Relaxed structures: SnReS4

In SnReS4, one S atom in 16 (next to 3 Re) was replaced by As or Se. All runs used one cell of 24 atoms, in which the atoms and the lattice relaxed.

As substituting for S (next to 3 Re) in SnReS4 (P-6m2), 1 in 16, relaxed in PBE+D3(BJ):
{"group": "P3m1", "cell": {"a": 6.821, "c": 11.652}, "sites": [["As", "1a", 0, 0, 0.3619], ["Re", "1c", "2/3", "1/3", 0.5008], ["Re", "3d", 0.173, 0.346, 0.5006], ["S", "1a", 0, 0, 0.6123], ["S", "1c", "2/3", "1/3", 0.1405], ["S", "1c", "2/3", "1/3", 0.8585], ["S", "3d", 0.1639, 0.3279, 0.8613], ["S", "3d", 0.1688, 0.3375, 0.1439], ["S", "3d", 0.5012, 0.0024, 0.3779], ["S", "3d", 0.5015, 0.0029, 0.6229], ["Sn", "1a", 0, 0, 0.007], ["Sn", "3d", 0.0002, 0.5001, 0.9996]]}

Se substituting for S (next to 3 Re) in SnReS4 (P-6m2), 1 in 16, relaxed in PBE+D3(BJ):
{"group": "P3m1", "cell": {"a": 6.846, "c": 11.703}, "sites": [["Re", "1c", "2/3", "1/3", 0.5024], ["Re", "3d", 0.1741, 0.3482, 0.5016], ["S", "1a", 0, 0, 0.615], ["S", "1c", "2/3", "1/3", 0.1393], ["S", "1c", "2/3", "1/3", 0.8583], ["S", "3d", 0.1657, 0.3314, 0.8596], ["S", "3d", 0.1677, 0.3354, 0.1403], ["S", "3d", 0.5012, 0.0023, 0.6233], ["S", "3d", 0.5013, 0.0026, 0.3811], ["Se", "1a", 0, 0, 0.3696], ["Sn", "1a", 0, 0, 0.0016], ["Sn", "3d", 0.5001, 0.0002, 0.9987]]}
